Computed properties of BaCuO2 (P4/nmm)

BaCuO2 was built from BaMgO2 (P4/nmm) by replacing Mg by Cu.

r2SCAN: meta-GGA DFT (VASP), gave the structure
PBEsol: plane-wave DFT (VASP), relaxed for itself
PBEsol+SOC: plane-wave DFT (VASP), at the r2SCAN geometry
SevenNet-l3i5: machine-learned potential, relaxed for itself

Computing times, on virtual CPUs of a shared Intel Xeon server
Method | k-points | One run
r2SCAN (VASP) | 10×10×5 | not given
r2SCAN (GPAW) | 10×10×5 | 15 min on 8 CPUs
PBEsol (VASP) | 10×10×5 | not given
PBEsol+SOC (VASP) | 10×10×5 | not given
MS2 (VASP) | 10×10×5 | not given
HSE06 (VASP) | 6×6×3 | not given
SevenNet-l3i5 | n/a | under 1 s on 1 CPU
One run is the wall time to compute the 8-atom cell from scratch, at fixed geometry with those k-points, plus any analysis of its bands, orbitals and charges, which differs between methods.

A machine-learned potential finds that this structure, once disturbed, distorts and gains at least 115 meV per atom. r2SCAN tends to overstate a metal's moments. r2SCAN often misses the gap of magnetic compounds like this one. The density of states is a broadened average over interpolated bands, and can be 20% or more from the value at the Fermi level itself. The spins were started parallel, and another order may lie lower.

Tetragonal, P4/nmm (No. 129, origin choice 1), with a = 3.890 Å, c = 7.804 Å
O 2a (0, 0, 0), 2c (0, 1/2, 0.345)
Cu 2c (0, 1/2, 0.083)
Ba 2c (1/2, 0, 0.317)

Property | Method and value
Formation energy (eV/atom) | r2SCAN gives −1.801, SevenNet-l3i5 gives −1.538
Spin moment per atom (μB) | r2SCAN gives 0.25, PBEsol gives 0.03, PBEsol+SOC gives 0.06
Volume per atom (Å³) | r2SCAN gives 14.76, SevenNet-l3i5 gives 15.26
Density of states at E_F (states/eV per atom) | r2SCAN gives 0.24, PBEsol gives 0.62, PBEsol+SOC gives 0.61

It has no band gap in r2SCAN, and the states at the Fermi level are mainly Cu d and O p. In GPAW, r2SCAN converged to another spin state.

At 0 K, SevenNet-l3i5 finds it unstable, with imaginary vibration at the zone centre (down to 78i cm⁻¹).